Relaxed structures: LiZn

Films of LiZn with (111) faces were cut to different thicknesses. Each has the bulk's composition, and bare surfaces. The in-plane lattice was held at the bulk's, and all atoms relaxed.

The (111) surface of LiZn (Fd-3m), 17.8 Å film, relaxed in PBE (GPAW):
20
Lattice="4.3595 0 0 -2.1797 3.7754 0 0 0 29.9034" pbc="T T F"
Li 0 2.517 6.495
Zn 0 0 7.599
Zn 2.18 1.258 8.113
Li 0 2.517 9.179
Li 0 0 10.176
Zn 2.18 1.258 10.9
Zn 0 2.517 11.844
Li 0 0 12.746
Li 2.18 1.258 13.591
Zn 0 2.517 14.511
Zn 0 0 15.392
Li 2.18 1.258 16.313
Li 0 2.517 17.157
Zn 0 0 18.059
Zn 2.18 1.258 19.003
Li 0 2.517 19.728
Li 0 0 20.724
Zn 2.18 1.258 21.791
Zn 0 2.517 22.304
Li 0 0 23.408
